Relaxed structures: In4GaPAs4

In In4GaPAs4, every In atom was replaced by Al or Sb. Each began in the structure of In4GaPAs4, and the atoms and the lattice relaxed within its symmetry.

In4GaPAs4 (R3m), relaxed in BEEF-vdW (VASP):
{"group": "R3m", "cell": {"a": 4.308, "c": 52.847}, "sites": [["As", "3a", 0, 0, 0.0006], ["As", "3a", 0, 0, 0.1959], ["As", "3a", 0, 0, 0.4028], ["As", "3a", 0, 0, 0.5984], ["Ga", "3a", 0, 0, 0.8481], ["In", "3a", 0, 0, 0.0515], ["In", "3a", 0, 0, 0.247], ["In", "3a", 0, 0, 0.4537], ["In", "3a", 0, 0, 0.6492], ["P", "3a", 0, 0, 0.8027]]}

In4GaPAs4 (R3m), relaxed in HSE12 (our DFT code):
{"group": "R3m", "cell": {"a": 4.219, "c": 51.763}, "sites": [["As", "3a", 0, 0, 0.0006], ["As", "3a", 0, 0, 0.1961], ["As", "3a", 0, 0, 0.4026], ["As", "3a", 0, 0, 0.5985], ["Ga", "3a", 0, 0, 0.8483], ["In", "3a", 0, 0, 0.0513], ["In", "3a", 0, 0, 0.2471], ["In", "3a", 0, 0, 0.4535], ["In", "3a", 0, 0, 0.6493], ["P", "3a", 0, 0, 0.8026]]}

Al4GaPAs4 (R3m), relaxed in PBEsol (our DFT code):
{"group": "R3m", "cell": {"a": 3.98, "c": 48.76}, "sites": [["Al", "3a", 0, 0, 0.35], ["Al", "3a", 0, 0, 0.5484], ["Al", "3a", 0, 0, 0.7508], ["Al", "3a", 0, 0, 0.9492], ["As", "3a", 0, 0, 0.4004], ["As", "3a", 0, 0, 0.5988], ["As", "3a", 0, 0, 0.8011], ["As", "3a", 0, 0, 0.9996], ["Ga", "3a", 0, 0, 0.1516], ["P", "3a", 0, 0, 0.2001]]}

Al4GaPAs4 (R3m), relaxed in BEEF-vdW (VASP):
{"group": "R3m", "cell": {"a": 4.03, "c": 49.381}, "sites": [["Al", "3a", 0, 0, 0.0508], ["Al", "3a", 0, 0, 0.2494], ["Al", "3a", 0, 0, 0.4516], ["Al", "3a", 0, 0, 0.6501], ["As", "3a", 0, 0, 0.0004], ["As", "3a", 0, 0, 0.1991], ["As", "3a", 0, 0, 0.4012], ["As", "3a", 0, 0, 0.5997], ["Ga", "3a", 0, 0, 0.8482], ["P", "3a", 0, 0, 0.7996]]}

Al4GaPAs4 (R3m), relaxed in r2SCAN (our DFT code):
{"group": "R3m", "cell": {"a": 3.984, "c": 48.806}, "sites": [["Al", "3a", 0, 0, 0.35], ["Al", "3a", 0, 0, 0.5485], ["Al", "3a", 0, 0, 0.7507], ["Al", "3a", 0, 0, 0.9493], ["As", "3a", 0, 0, 0.4004], ["As", "3a", 0, 0, 0.5989], ["As", "3a", 0, 0, 0.801], ["As", "3a", 0, 0, 0.9996], ["Ga", "3a", 0, 0, 0.1516], ["P", "3a", 0, 0, 0.2001]]}

Al4GaPAs4 (R3m), relaxed in HSE12 (our DFT code):
{"group": "R3m", "cell": {"a": 3.981, "c": 48.778}, "sites": [["Al", "3a", 0, 0, 0.0507], ["Al", "3a", 0, 0, 0.2493], ["Al", "3a", 0, 0, 0.4515], ["Al", "3a", 0, 0, 0.65], ["As", "3a", 0, 0, 0.0004], ["As", "3a", 0, 0, 0.199], ["As", "3a", 0, 0, 0.4011], ["As", "3a", 0, 0, 0.5996], ["Ga", "3a", 0, 0, 0.8484], ["P", "3a", 0, 0, 0.7998]]}

Sb4GaPAs4 (R3m), unstable to distortion according to a learned potential, relaxed in BEEF-vdW (VASP) (doubtful: it relaxed to a cell whose proportions differ from the given one's by over 8%):
{"group": "R3m", "cell": {"a": 3.923, "c": 77.902}, "sites": [["As", "3a", 0, 0, 0.0003], ["As", "3a", 0, 0, 0.1887], ["As", "3a", 0, 0, 0.4077], ["As", "3a", 0, 0, 0.5933], ["Ga", "3a", 0, 0, 0.8444], ["P", "3a", 0, 0, 0.8117], ["Sb", "3a", 0, 0, 0.0549], ["Sb", "3a", 0, 0, 0.2405], ["Sb", "3a", 0, 0, 0.4608], ["Sb", "3a", 0, 0, 0.6476]]}

Sb4GaPAs4 (R3m), held on the lattice of In4GaPAs4, relaxed in PBEsol (our DFT code):
{"group": "R3m", "cell": {"a": 4.215, "c": 51.687}, "sites": [["As", "3a", 0, 0, 0.0048], ["As", "3a", 0, 0, 0.1758], ["As", "3a", 0, 0, 0.4162], ["As", "3a", 0, 0, 0.5944], ["Ga", "3a", 0, 0, 0.8628], ["P", "3a", 0, 0, 0.7826], ["Sb", "3a", 0, 0, 0.0581], ["Sb", "3a", 0, 0, 0.2349], ["Sb", "3a", 0, 0, 0.4739], ["Sb", "3a", 0, 0, 0.6466]]}

Sb4GaPAs4 (R3m), held on the lattice of In4GaPAs4, relaxed in BEEF-vdW (VASP):
{"group": "R3m", "cell": {"a": 4.308, "c": 52.836}, "sites": [["As", "3a", 0, 0, 0.4052], ["As", "3a", 0, 0, 0.5851], ["As", "3a", 0, 0, 0.823], ["As", "3a", 0, 0, 0.9958], ["Ga", "3a", 0, 0, 0.1382], ["P", "3a", 0, 0, 0.2162], ["Sb", "3a", 0, 0, 0.3532], ["Sb", "3a", 0, 0, 0.527], ["Sb", "3a", 0, 0, 0.764], ["Sb", "3a", 0, 0, 0.9424]]}

Sb4GaPAs4 (R3m), held on the lattice of In4GaPAs4, relaxed in r2SCAN (our DFT code):
{"group": "R3m", "cell": {"a": 4.229, "c": 51.874}, "sites": [["As", "3a", 0, 0, 0.0042], ["As", "3a", 0, 0, 0.1767], ["As", "3a", 0, 0, 0.4151], ["As", "3a", 0, 0, 0.5948], ["Ga", "3a", 0, 0, 0.8629], ["P", "3a", 0, 0, 0.7835], ["Sb", "3a", 0, 0, 0.0575], ["Sb", "3a", 0, 0, 0.2354], ["Sb", "3a", 0, 0, 0.4736], ["Sb", "3a", 0, 0, 0.6462]]}

Sb4GaPAs4 (R3m), held on the lattice of In4GaPAs4, relaxed in HSE12 (our DFT code):
{"group": "R3m", "cell": {"a": 4.22, "c": 51.754}, "sites": [["As", "3a", 0, 0, 0.405], ["As", "3a", 0, 0, 0.5848], ["As", "3a", 0, 0, 0.8231], ["As", "3a", 0, 0, 0.9958], ["Ga", "3a", 0, 0, 0.1384], ["P", "3a", 0, 0, 0.2164], ["Sb", "3a", 0, 0, 0.3535], ["Sb", "3a", 0, 0, 0.5269], ["Sb", "3a", 0, 0, 0.764], ["Sb", "3a", 0, 0, 0.942]]}
